Relaxed structures: GeP3

Films of GeP3 with (10-11) faces were cut to different thicknesses. Each has the bulk's composition, and bare surfaces. The in-plane lattice was held at the bulk's, and all atoms relaxed.

The (10-11) surface of GeP3 (R-3m), 5.1 Å film, relaxed in PBEsol (GPAW):
8
Lattice="5.1584 -0.0022 0 -0.3347 5.1475 0 0 0 15.7019" pbc="T T F"
P 3.636 1.425 6.439
P 0.686 1.608 6.757
P 3.263 4.357 6.757
Ge 0.815 4.07 6.874
Ge 3.344 1.699 8.828
P 0.896 1.412 8.945
P 3.473 4.161 8.945
P 0.522 4.344 9.263

The (10-11) surface of GeP3 (R-3m), 10.3 Å film, relaxed in PBEsol (GPAW):
16
Lattice="5.1584 -0.0022 0 -0.3347 5.1475 0 0 0 20.8317" pbc="T T F"
P 3.549 1.507 6.51
P 0.582 1.701 6.768
P 3.164 4.455 6.768
Ge 0.733 4.147 6.87
P 0.778 1.556 9.014
Ge 3.228 1.807 9.001
P 3.321 4.269 9.014
P 0.377 4.48 9.266
P 3.449 1.601 11.565
P 0.504 1.812 11.818
Ge 0.598 4.273 11.831
P 3.048 4.525 11.818
Ge 3.093 1.934 13.962
P 0.662 1.626 14.064
P 3.244 4.38 14.064
P 0.277 4.574 14.321

The (10-11) surface of GeP3 (R-3m), 15.4 Å film, relaxed in PBEsol (GPAW):
24
Lattice="5.1584 -0.0022 0 -0.3347 5.1475 0 0 0 25.9615" pbc="T T F"
P 3.45 1.6 6.603
P 0.484 1.802 6.821
P 3.057 4.546 6.821
Ge 0.627 4.246 6.863
P 0.677 1.665 9.073
Ge 3.14 1.89 9.117
P 3.205 4.362 9.073
P 0.265 4.586 9.271
P 3.351 1.692 11.65
P 0.408 1.903 11.837
Ge 0.509 4.356 11.765
P 2.951 4.616 11.837
P 0.542 1.777 14.124
P 3.085 4.49 14.124
Ge 2.984 2.036 14.196
P 0.142 4.701 14.312
P 3.229 1.807 16.69
Ge 0.353 4.503 16.845
P 0.288 2.03 16.888
P 2.816 4.727 16.888
P 0.436 1.847 19.141
Ge 2.866 2.147 19.099
P 3.009 4.591 19.141
P 0.044 4.793 19.359
